YInSnMoS8 (I-4m2)

This crystal was modelled from Y2GeMoS8 (I-4m2; itself made from YPO4 by substitution) by replacing 50% of the Y by In in an ordered pattern, then replacing Ge by Sn.

Quantum ESPRESSO relaxed the cell in PBEsol, with GBRV 1.5 ultrasoft PBEsol pseudopotentials, cutoffs of 60 Ry for the orbitals and 480 Ry for the density, and Gaussian smearing of 0.1 eV. That geometry also served for SCAN (VASP). A copy was also relaxed with the machine-learned potential PET-MAD-S 1.6.

Computing times, on virtual CPUs of a shared server
Method | k-points | One run
PBEsol (Quantum ESPRESSO) | 5×5×5 | 2.6 min on 8 CPUs
SCAN (VASP) | 5×5×5 | not given
PET-MAD-S 1.6 | n/a | under 1 s on 1 CPU
One run is the wall time to compute the 12-atom cell from scratch, at fixed geometry with those k-points, plus any analysis of its bands, orbitals and charges, which differs between methods.

A machine-learned potential finds that this structure, once disturbed, distorts and gains at least 34 meV per atom. The density of states is a broadened average over interpolated bands, and can be 20% or more from the value at the Fermi level itself. The orbitals' densities at the program's own Fermi level add up to more than the PBEsol density of states. Two such values in three are over 10% too low, and some by half. The formation energy's elemental references include the S8 molecule.

The crystal is tetragonal, I-4m2 (No. 119), with a = 8.661 Å, c = 7.902 Å. Its sites are S 8i (0, 0.196, 0.329), 8i (0.303, 0, 0.032); Sn 2d (1/2, 0, 1/4); In 2a (0, 0, 0); Y 2c (0, 1/2, 1/4); Mo 2b (0, 0, 1/2).

Property | Method and value
Formation energy (eV/atom) | PBEsol gives −0.601, PET-MAD-S 1.6 gives −0.754
Volume per atom (Å³) | PBEsol gives 24.70, PET-MAD-S 1.6 gives 25.31
Density of states within 0.4 eV of E_F (states/eV per atom) | PBEsol gives 0.20, SCAN gives 0.12

It has no band gap in PBEsol.

At 0 K, PET-MAD-S 1.6 finds it unstable, with imaginary vibration at the zone centre (down to 71i cm⁻¹).